Relaxed structures: BaMg

Films of BaMg were cut with (110) or (101) faces. Each has the bulk's composition, and bare surfaces. The in-plane lattice was held at the bulk's, and all atoms relaxed.

BaMg (P4/mmm), relaxed in rMS-RPBEl (VASP):
{"group": "P4/mmm", "cell": {"a": 4.415, "c": 4.404}, "sites": [["Ba", "1a", 0, 0, 0], ["Mg", "1d", 0.5, 0.5, 0.5]]}

BaMg (P4/mmm), relaxed in LDA (SIESTA):
{"group": "P4/mmm", "cell": {"a": 4.206, "c": 4.186}, "sites": [["Ba", "1a", 0, 0, 0], ["Mg", "1d", 0.5, 0.5, 0.5]]}

The (110) surface of BaMg (P4/mmm), 12.2 Å film, relaxed in PBEsol (our DFT code):
8
Lattice="4.254 0 0 0 6.0735 0 0 0 22.1253" pbc="T T F"
Ba 0 1.518 6.368
Mg 2.127 4.555 6.873
Mg 2.127 1.518 9.264
Ba 0 4.555 9.696
Ba 0 1.518 12.429
Mg 2.127 4.555 12.861
Mg 2.127 1.518 15.253
Ba 0 4.555 15.757

The (110) surface of BaMg (P4/mmm), 12.2 Å film, relaxed in r2SCAN (our DFT code):
8
Lattice="4.3711 0 0 0 6.1964 0 0 0 22.1253" pbc="T T F"
Ba 0 1.549 6.282
Mg 2.186 4.647 6.802
Mg 2.186 1.549 9.197
Ba 0 4.647 9.667
Ba 0 1.549 12.458
Mg 2.186 4.647 12.928
Mg 2.186 1.549 15.324
Ba 0 4.647 15.844

The (110) surface of BaMg (P4/mmm), 12.2 Å film, relaxed in rMS-RPBEl (VASP):
8
Lattice="4.402 0 0 0 6.246 0 0 0 22.1253" pbc="T T F"
Ba 0 1.562 6.21
Mg 2.201 4.685 6.773
Mg 2.201 1.562 9.144
Ba 0 4.685 9.651
Ba 0 1.562 12.474
Mg 2.201 4.685 12.981
Mg 2.201 1.562 15.352
Ba 0 4.685 15.916

The (110) surface of BaMg (P4/mmm), 12.2 Å film, relaxed in LDA (SIESTA):
8
Lattice="4.1834 0 0 0 5.9506 0 0 0 22.1253" pbc="T T F"
Ba 0 1.488 6.631
Mg 2.092 4.463 6.772
Mg 2.092 1.488 9.514
Ba 0 4.463 9.593
Ba 0 1.488 12.532
Mg 2.092 4.463 12.611
Mg 2.092 1.488 15.354
Ba 0 4.463 15.494

The (101) surface of BaMg (P4/mmm), 12.1 Å film, relaxed in PBEsol (our DFT code):
8
Lattice="4.2946 0 0 0 6.0448 0 0 0 22.0661" pbc="T T F"
Ba 2.147 3.124 6.346
Mg 0 0.102 6.869
Mg 0 3.12 9.23
Ba 2.147 0.097 9.674
Ba 2.147 3.12 12.392
Mg 0 0.098 12.837
Mg 0 3.116 15.197
Ba 2.147 0.093 15.72

The (101) surface of BaMg (P4/mmm), 12.1 Å film, relaxed in r2SCAN (our DFT code):
8
Lattice="4.3815 0 0 0 6.1889 0 0 0 22.0661" pbc="T T F"
Ba 2.191 3.198 6.253
Mg 0 0.104 6.779
Mg 0 3.194 9.165
Ba 2.191 0.099 9.64
Ba 2.191 3.195 12.426
Mg 0 0.101 12.901
Mg 0 3.19 15.287
Ba 2.191 0.096 15.813

The (101) surface of BaMg (P4/mmm), 12.1 Å film, relaxed in rMS-RPBEl (VASP):
8
Lattice="4.4166 0 0 0 6.2356 0 0 0 22.0661" pbc="T T F"
Ba 2.208 3.221 6.183
Mg 0 0.104 6.755
Mg 0 3.218 9.111
Ba 2.208 0.1 9.625
Ba 2.208 3.219 12.441
Mg 0 0.101 12.955
Mg 0 3.216 15.311
Ba 2.208 0.098 15.884

The (101) surface of BaMg (P4/mmm), 12.1 Å film, relaxed in LDA (SIESTA):
8
Lattice="4.2077 0 0 0 5.9334 0 0 0 22.0661" pbc="T T F"
Ba 2.104 3.064 6.603
Mg 0 0.098 6.76
Mg 0 3.063 9.48
Ba 2.104 0.097 9.572
Ba 2.104 3.062 12.494
Mg 0 0.095 12.586
Mg 0 3.061 15.306
Ba 2.104 0.094 15.464
